Computed properties of RbCoCrF6 (P312)

This crystal was built from RbMgCrF6 (P312) by replacing Mg by Co.

Method
We optimised the atoms and lattice with plane-wave PBEsol in VASP, keeping the symmetry. For comparison we relaxed it with the machine-learned potential PET-OMat-S and r2SCAN (VASP).

Computing times, on virtual CPUs of a shared Intel Xeon server
Method | k-points | One run
PBEsol (VASP) | 6×6×4 | not given
r2SCAN (VASP) | 6×6×4 | not given
HSE06 (Quantum ESPRESSO) | 3×3×2 | 13 min on 16 CPUs
PET-OMat-S | n/a | under 1 s on 1 CPU
PBEsol+DMFT (w2dynamics) | 8×8×6 | not given
One run is the wall time to compute the 9-atom cell from scratch, at fixed geometry with those k-points, plus any analysis of its bands, orbitals and charges, which differs between methods. DMFT's k-points and times are for primitive cells, which can have fewer atoms, and one run covers its bands and all the iterations of its loop.

PBEsol often misses the gap of magnetic compounds like this one. Bulk RbCoCrF6 was computed with parallel spins. At its relaxed geometry under PBEsol, one antiparallel start ends within 15 meV per magnetic atom, so the true order is left open.

Structure
The crystal is trigonal (P312). Its primitive cell in fractional coordinates:
a, b, c = 5.262, 5.262, 6.048 Å; α, β, γ = 90°, 90°, 120°
F 0.3821 0.0163 0.3227
F 0.9837 0.3658 0.3227
F 0.6342 0.6179 0.3227
F 0.9837 0.6179 0.6773
F 0.6342 0.0163 0.6773
F 0.3821 0.3658 0.6773
Co 0.3333 0.6667 0.5
Cr 0.6667 0.3333 0.5
Rb 0 0 0

Rb has 6 F at 2.77 Å; Cr has 6 F at 1.92 Å; Co has 6 F at 2.03 Å.

Properties
Formation energy (eV/atom): PBEsol gives −2.367, r2SCAN gives −2.780
Spin moment per atom (μB): PBEsol gives 0.67, r2SCAN gives 0.67
Volume per atom (Å³): PBEsol gives 16.12, PET-OMat-S gives 17.17, r2SCAN gives 16.29
Bulk modulus (GPa): PBEsol gives 39, PET-OMat-S gives 35
Shear modulus (GPa): PBEsol gives 12, PET-OMat-S gives 15
Debye temperature from elasticity (K): PBEsol gives 245, PET-OMat-S gives 275
Highest TO phonon at Γ (cm⁻¹): PBEsol gives 522, PET-OMat-S gives 506

It has no band gap in PBEsol. Dynamical mean-field theory (PBEsol+DMFT in w2dynamics; U = 8.1 eV and J = 0.88 eV on Co d; U = 5.7 eV and J = 0.7 eV on Cr d; a static U of 12 eV on F p) describes the paramagnet at 600 K. Such results depend on U and J, and a gap is typically 0.6 eV off. The paramagnet is an insulator, whose states are 90% Co and Cr d just below the gap and 92% just above. It has a gap of about 4.7 eV and unscreened d moments of up to 2.9 μB.

Stability
At 0 K, PBEsol finds no imaginary vibration at the zone centre.